Relaxed structures: SnGeO4

Films of SnGeO4 with (100) faces were cut to different thicknesses. Each has the bulk's composition, and bare surfaces. The in-plane lattice was held at the bulk's, and all atoms relaxed.

The (100) surface of SnGeO4 (P-421m), 4.6 Å film, relaxed in PBEsol (GPAW):
12
Lattice="4.5966 0 0 0 6.1105 0 0 0 17.1393" pbc="T T F"
O 3.592 0.389 6.422
O 4.024 3.327 6.372
Ge 4.218 1.831 7.303
Sn 4.327 4.988 7.483
O 1.019 0.799 7.918
O 1.207 3.916 8.237
O 3.506 2.195 8.902
O 3.318 5.311 9.221
Sn 2.028 1.122 9.656
Ge 1.919 4.279 9.836
O 1.293 5.722 10.717
O 1.726 2.784 10.767
